Relaxed structures: HfNbGe2Si2

A uniaxial stress strained HfNbGe2Si2 along [010]. Positive strain is tensile. Indices refer to the conventional cell of the ordered crystal (C2). The atoms and the rest of the lattice relaxed, so that the only stress is the imposed one.

HfNbGe2Si2 (C2), -1% uniaxial strain along [010], relaxed in PBE (GPAW):
{"group": "C2", "cell": {"a": 5.054, "b": 8.593, "c": 5.131, "beta": 119.44}, "sites": [["Ge", "2a", 0, 0.1583, 0], ["Ge", "2b", 0, 0.9062, 0.5], ["Hf", "2b", 0, 0.2512, 0.5], ["Nb", "2a", 0, 0.5015, 0], ["Si", "2a", 0, 0.8402, 0], ["Si", "2b", 0, 0.5926, 0.5]]}

HfNbGe2Si2 (C2), -0.5% uniaxial strain along [010], relaxed in PBE (GPAW):
{"group": "C2", "cell": {"a": 5.051, "b": 8.637, "c": 5.127, "beta": 119.44}, "sites": [["Ge", "2a", 0, 0.158, 0], ["Ge", "2b", 0, 0.9062, 0.5], ["Hf", "2b", 0, 0.2512, 0.5], ["Nb", "2a", 0, 0.5014, 0], ["Si", "2a", 0, 0.8405, 0], ["Si", "2b", 0, 0.5926, 0.5]]}

HfNbGe2Si2 (C2), +0.5% uniaxial strain along [010], relaxed in PBE (GPAW):
{"group": "C2", "cell": {"a": 5.046, "b": 8.723, "c": 5.122, "beta": 119.46}, "sites": [["Ge", "2a", 0, 0.1575, 0], ["Ge", "2b", 0, 0.9059, 0.5], ["Hf", "2b", 0, 0.2512, 0.5], ["Nb", "2a", 0, 0.5014, 0], ["Si", "2a", 0, 0.8412, 0], ["Si", "2b", 0, 0.5928, 0.5]]}

HfNbGe2Si2 (C2), +1% uniaxial strain along [010], relaxed in PBE (GPAW):
{"group": "C2", "cell": {"a": 5.044, "b": 8.767, "c": 5.119, "beta": 119.46}, "sites": [["Ge", "2a", 0, 0.1572, 0], ["Ge", "2b", 0, 0.9058, 0.5], ["Hf", "2b", 0, 0.2511, 0.5], ["Nb", "2a", 0, 0.5014, 0], ["Si", "2a", 0, 0.8416, 0], ["Si", "2b", 0, 0.5929, 0.5]]}

HfNbGe2Si2 (C2), +1% uniaxial strain along [010], other dimensions held, relaxed in PBE (GPAW):
{"group": "C2", "cell": {"a": 5.048, "b": 8.767, "c": 5.125, "beta": 119.45}, "sites": [["Ge", "2a", 0, 0.1573, 0], ["Ge", "2b", 0, 0.9058, 0.5], ["Hf", "2b", 0, 0.2512, 0.5], ["Nb", "2a", 0, 0.5014, 0], ["Si", "2a", 0, 0.8415, 0], ["Si", "2b", 0, 0.5929, 0.5]]}
